Relaxed structures: Sr2ScO3Cl

In Sr2ScO3Cl, every Sr atom was replaced by Ca or Ba. Each began in the structure of Sr2ScO3Cl, and the atoms and the lattice relaxed within its symmetry.

Sr2ScO3Cl (P4/nmm), relaxed in AM05 (VASP):
{"group": "P4/nmm", "origin": 2, "cell": {"a": 4.074, "c": 14.089}, "sites": [["Cl", "2c", 0.25, 0.25, 0.4241], ["O", "2c", 0.25, 0.25, 0.0738], ["O", "4f", 0.25, 0.75, 0.2366], ["Sc", "2c", 0.25, 0.25, 0.2137], ["Sr", "2c", 0.25, 0.25, 0.6531], ["Sr", "2c", 0.25, 0.25, 0.9041]]}

Sr2ScO3Cl (P4/nmm), relaxed in r2SCAN+D3(BJ)-ATM (our DFT code):
{"group": "P4/nmm", "origin": 2, "cell": {"a": 4.069, "c": 14.044}, "sites": [["Cl", "2c", 0.25, 0.25, 0.4256], ["O", "2c", 0.25, 0.25, 0.0741], ["O", "4f", 0.25, 0.75, 0.2375], ["Sc", "2c", 0.25, 0.25, 0.2144], ["Sr", "2c", 0.25, 0.25, 0.6515], ["Sr", "2c", 0.25, 0.25, 0.9039]]}

Ca2ScO3Cl (P4/nmm), unstable to distortion according to a learned potential, relaxed in PBEsol (our DFT code):
{"group": "P4/nmm", "origin": 2, "cell": {"a": 3.979, "c": 13.315}, "sites": [["Ca", "2c", 0.25, 0.25, 0.6544], ["Ca", "2c", 0.25, 0.25, 0.9058], ["Cl", "2c", 0.25, 0.25, 0.4281], ["O", "2c", 0.25, 0.25, 0.0681], ["O", "4f", 0.25, 0.75, 0.2408], ["Sc", "2c", 0.25, 0.25, 0.2159]]}

Ca2ScO3Cl (P4/nmm), unstable to distortion according to a learned potential, relaxed in r2SCAN+D3(BJ)-ATM (our DFT code):
{"group": "P4/nmm", "origin": 2, "cell": {"a": 3.987, "c": 13.372}, "sites": [["Ca", "2c", 0.25, 0.25, 0.6545], ["Ca", "2c", 0.25, 0.25, 0.9058], ["Cl", "2c", 0.25, 0.25, 0.4278], ["O", "2c", 0.25, 0.25, 0.0681], ["O", "4f", 0.25, 0.75, 0.2401], ["Sc", "2c", 0.25, 0.25, 0.2154]]}

Ba2ScO3Cl (P4/nmm), relaxed in AM05 (VASP):
{"group": "P4/nmm", "origin": 2, "cell": {"a": 4.183, "c": 14.789}, "sites": [["Ba", "2c", 0.25, 0.25, 0.6519], ["Ba", "2c", 0.25, 0.25, 0.9038], ["Cl", "2c", 0.25, 0.25, 0.4215], ["O", "2c", 0.25, 0.25, 0.0796], ["O", "4f", 0.25, 0.75, 0.2332], ["Sc", "2c", 0.25, 0.25, 0.2124]]}

Ba2ScO3Cl (P4/nmm), relaxed in r2SCAN+D3(BJ)-ATM (our DFT code):
{"group": "P4/nmm", "origin": 2, "cell": {"a": 4.189, "c": 14.807}, "sites": [["Ba", "2c", 0.25, 0.25, 0.6499], ["Ba", "2c", 0.25, 0.25, 0.9037], ["Cl", "2c", 0.25, 0.25, 0.4239], ["O", "2c", 0.25, 0.25, 0.0806], ["O", "4f", 0.25, 0.75, 0.2341], ["Sc", "2c", 0.25, 0.25, 0.2133]]}

Ca2ScO3Cl (P4/nmm), held on the lattice of Sr2ScO3Cl, relaxed in r2SCAN (our DFT code):
{"group": "P4/nmm", "origin": 2, "cell": {"a": 4.08, "c": 14.121}, "sites": [["Ca", "2c", 0.25, 0.25, 0.6746], ["Ca", "2c", 0.25, 0.25, 0.9111], ["Cl", "2c", 0.25, 0.25, 0.4083], ["O", "2c", 0.25, 0.25, 0.0654], ["O", "4f", 0.25, 0.75, 0.2265], ["Sc", "2c", 0.25, 0.25, 0.2053]]}

Ca2ScO3Cl (P4/nmm), held on the lattice of Sr2ScO3Cl, relaxed in PBEsol (our DFT code):
{"group": "P4/nmm", "origin": 2, "cell": {"a": 4.054, "c": 13.965}, "sites": [["Ca", "2c", 0.25, 0.25, 0.6725], ["Ca", "2c", 0.25, 0.25, 0.9106], ["Cl", "2c", 0.25, 0.25, 0.4103], ["O", "2c", 0.25, 0.25, 0.0656], ["O", "4f", 0.25, 0.75, 0.2285], ["Sc", "2c", 0.25, 0.25, 0.2069]]}

Ca2ScO3Cl (P4/nmm), held on the lattice of Sr2ScO3Cl, relaxed in r2SCAN+D3(BJ)-ATM (our DFT code):
{"group": "P4/nmm", "origin": 2, "cell": {"a": 4.069, "c": 14.044}, "sites": [["Ca", "2c", 0.25, 0.25, 0.6721], ["Ca", "2c", 0.25, 0.25, 0.9106], ["Cl", "2c", 0.25, 0.25, 0.411], ["O", "2c", 0.25, 0.25, 0.0658], ["O", "4f", 0.25, 0.75, 0.2282], ["Sc", "2c", 0.25, 0.25, 0.2065]]}
